Relaxed structures: SrSb2O6

In SrSb2O6, every Sr atom was replaced by Ca or Ba. Each began in the structure of SrSb2O6, and the atoms and the lattice relaxed within its symmetry.

SrSb2O6 (P-31m), relaxed in LDA (SIESTA):
{"group": "P-31m", "cell": {"a": 5.333, "c": 5.268}, "sites": [["O", "6k", 0, 0.3776, 0.2845], ["Sb", "2d", "1/3", "2/3", 0.5], ["Sr", "1a", 0, 0, 0]]}

BaSb2O6 (P-31m), relaxed in LDA (SIESTA):
{"group": "P-31m", "cell": {"a": 5.364, "c": 5.652}, "sites": [["Ba", "1a", 0, 0, 0], ["O", "6k", 0, 0.3868, 0.296], ["Sb", "2d", "1/3", "2/3", 0.5]]}

BaSb2O6 (P-31m), held on the lattice of SrSb2O6, relaxed in PBEsol (VASP):
{"group": "P-31m", "cell": {"a": 5.304, "c": 5.378}, "sites": [["Ba", "1a", 0, 0, 0], ["O", "6k", 0, 0.3884, 0.2902], ["Sb", "2d", "1/3", "2/3", 0.5]]}

BaSb2O6 (P-31m), held on the lattice of SrSb2O6, relaxed in LDA (SIESTA):
{"group": "P-31m", "cell": {"a": 5.333, "c": 5.268}, "sites": [["Ba", "1a", 0, 0, 0], ["O", "6k", 0, 0.394, 0.2811], ["Sb", "2d", "1/3", "2/3", 0.5]]}
